Relaxed structures: CuAu23Si4

A second Cu atom was put on Au sites at different distances from the first, in Cu-doped Au6Si. All runs used one cell of 28 atoms, in which the atoms and the lattice relaxed.

CuAu23Si4 (I4/mmm), relaxed in r2SCAN:
{"group": "I4/mmm", "cell": {"a": 8.365, "c": 13.959}, "sites": [["Au", "2b", 0, 0, 0.5], ["Au", "4c", 0, 0.5, 0], ["Au", "8h", 0.2466, 0.2466, 0], ["Au", "16n", 0, 0.2434, 0.144], ["Au", "16n", 0, 0.2519, 0.3535], ["Cu", "2a", 0, 0, 0], ["Si", "8f", 0.25, 0.25, 0.25]]}

CuAu23Si4 (I4/mmm), relaxed in PBEsol:
{"group": "I4/mmm", "cell": {"a": 8.292, "c": 13.854}, "sites": [["Au", "2a", 0, 0, 0], ["Au", "4c", 0, 0.5, 0], ["Au", "8h", 0.2473, 0.2473, 0.5], ["Au", "16n", 0, 0.2438, 0.3565], ["Au", "16n", 0, 0.2518, 0.1459], ["Cu", "2b", 0, 0, 0.5], ["Si", "8f", 0.25, 0.25, 0.25]]}

CuAu11Si2 (Cm), close pair, relaxed in r2SCAN:
{"group": "Cm", "cell": {"a": 16.222, "b": 8.309, "c": 8.36, "beta": 120.95}, "sites": [["Au", "2a", 0.0974, 0, 0.3521], ["Au", "2a", 0.1041, 0.5, 0.8474], ["Au", "2a", 0.105, 0.5, 0.3601], ["Au", "2a", 0.1064, 0, 0.8537], ["Au", "2a", 0.2497, 0.5, 0.2444], ["Au", "2a", 0.2511, 0, 0.252], ["Au", "2a", 0.2535, 0, 0.7528], ["Au", "2a", 0.3927, 0.5, 0.6436], ["Au", "2a", 0.3961, 0, 0.6463], ["Au", "2a", 0.3961, 0, 0.1448], ["Au", "4b", 0.1039, 0.2507, 0.1027], ["Au", "4b", 0.1069, 0.2562, 0.6078], ["Au", "4b", 0.2497, 0.2507, 0.5034], ["Au", "4b", 0.2532, 0.2596, 0.9986], ["Au", "4b", 0.3945, 0.2757, 0.9006], ["Au", "4b", 0.3975, 0.2624, 0.3928], ["Cu", "2a", 0.2488, 0.5, 0.7517], ["Cu", "2a", 0.3932, 0.5, 0.1445], ["Si", "4b", 0.4983, 0.2513, 0.2474], ["Si", "4b", 0.499, 0.2504, 0.75]]}

CuAu11Si2 (Cm), close pair, relaxed in PBEsol:
{"group": "Cm", "cell": {"a": 16.095, "b": 8.235, "c": 8.285, "beta": 120.91}, "sites": [["Au", "2a", 0.0993, 0, 0.3535], ["Au", "2a", 0.1048, 0.5, 0.848], ["Au", "2a", 0.1052, 0.5, 0.3606], ["Au", "2a", 0.107, 0, 0.8542], ["Au", "2a", 0.2493, 0.5, 0.2447], ["Au", "2a", 0.2514, 0, 0.2518], ["Au", "2a", 0.2538, 0, 0.7534], ["Au", "2a", 0.3925, 0.5, 0.6431], ["Au", "2a", 0.3959, 0, 0.6464], ["Au", "2a", 0.396, 0, 0.1447], ["Au", "4b", 0.1044, 0.2498, 0.1036], ["Au", "4b", 0.107, 0.2546, 0.6076], ["Au", "4b", 0.2499, 0.2508, 0.5029], ["Au", "4b", 0.2529, 0.2586, 0.999], ["Au", "4b", 0.3939, 0.2736, 0.8992], ["Au", "4b", 0.3967, 0.2609, 0.3927], ["Cu", "2a", 0.2488, 0.5, 0.7513], ["Cu", "2a", 0.3921, 0.5, 0.1432], ["Si", "4b", 0.4981, 0.2522, 0.2472], ["Si", "4b", 0.4991, 0.2503, 0.7503]]}

CuAu11Si2 (Immm), middle pair, relaxed in r2SCAN:
{"group": "Immm", "cell": {"a": 8.323, "b": 8.36, "c": 13.88}, "sites": [["Au", "2a", 0, 0, 0], ["Au", "2b", 0, 0.5, 0.5], ["Au", "8l", 0, 0.2401, 0.3562], ["Au", "8l", 0, 0.2603, 0.1438], ["Au", "8m", 0.2498, 0, 0.3583], ["Au", "8m", 0.2498, 0, 0.1467], ["Au", "8n", 0.25, 0.2554, 0], ["Cu", "2c", 0, 0, 0.5], ["Cu", "2d", 0, 0.5, 0], ["Si", "8k", 0.25, 0.25, 0.25]]}

CuAu11Si2 (Immm), middle pair, relaxed in PBEsol:
{"group": "Immm", "cell": {"a": 8.258, "b": 8.283, "c": 13.771}, "sites": [["Au", "2a", 0, 0, 0], ["Au", "2b", 0, 0.5, 0.5], ["Au", "8l", 0, 0.2407, 0.3566], ["Au", "8l", 0, 0.2591, 0.1434], ["Au", "8m", 0.2499, 0.5, 0.1415], ["Au", "8m", 0.2499, 0.5, 0.3539], ["Au", "8n", 0.25, 0.2545, 0], ["Cu", "2c", 0, 0, 0.5], ["Cu", "2d", 0, 0.5, 0], ["Si", "8k", 0.25, 0.25, 0.25]]}

CuAu11Si2 (Cm), far pair, relaxed in r2SCAN:
{"group": "Cm", "cell": {"a": 16.213, "b": 8.325, "c": 8.343, "beta": 120.84}, "sites": [["Au", "2a", 0.105, 0.5, 0.8573], ["Au", "2a", 0.1061, 0, 0.3455], ["Au", "2a", 0.1063, 0, 0.8679], ["Au", "2a", 0.2463, 0, 0.7479], ["Au", "2a", 0.2488, 0.5, 0.2559], ["Au", "2a", 0.2494, 0.5, 0.7435], ["Au", "2a", 0.3916, 0, 0.6359], ["Au", "2a", 0.3969, 0.5, 0.1493], ["Au", "2a", 0.3984, 0.5, 0.6465], ["Au", "2a", 0.4025, 0, 0.1558], ["Au", "4b", 0.1027, 0.261, 0.5981], ["Au", "4b", 0.1046, 0.2558, 0.108], ["Au", "4b", 0.2474, 0.2494, 0.4951], ["Au", "4b", 0.2508, 0.2434, 0.0051], ["Au", "4b", 0.393, 0.2432, 0.3935], ["Au", "4b", 0.3951, 0.2478, 0.8944], ["Cu", "2a", 0.1067, 0.5, 0.355], ["Cu", "2a", 0.2498, 0, 0.2484], ["Si", "4b", 0.0006, 0.2502, 0.7498], ["Si", "4b", 0.0018, 0.2509, 0.2515]]}

CuAu11Si2 (Cm), far pair, relaxed in PBEsol:
{"group": "Cm", "cell": {"a": 16.088, "b": 8.248, "c": 8.274, "beta": 120.86}, "sites": [["Au", "2a", 0.1054, 0.5, 0.8576], ["Au", "2a", 0.1064, 0, 0.3464], ["Au", "2a", 0.1064, 0, 0.867], ["Au", "2a", 0.2463, 0, 0.7474], ["Au", "2a", 0.2494, 0.5, 0.255], ["Au", "2a", 0.2497, 0.5, 0.7452], ["Au", "2a", 0.3912, 0, 0.6362], ["Au", "2a", 0.3967, 0.5, 0.1488], ["Au", "2a", 0.3973, 0.5, 0.6457], ["Au", "2a", 0.4003, 0, 0.1532], ["Au", "4b", 0.1034, 0.2594, 0.5996], ["Au", "4b", 0.1052, 0.2548, 0.1081], ["Au", "4b", 0.2476, 0.2505, 0.4956], ["Au", "4b", 0.2505, 0.2449, 0.0039], ["Au", "4b", 0.3928, 0.2428, 0.393], ["Au", "4b", 0.395, 0.2472, 0.8946], ["Cu", "2a", 0.1079, 0.5, 0.3564], ["Cu", "2a", 0.2494, 0, 0.2484], ["Si", "4b", 0.0004, 0.2502, 0.7495], ["Si", "4b", 0.0021, 0.2521, 0.2521]]}
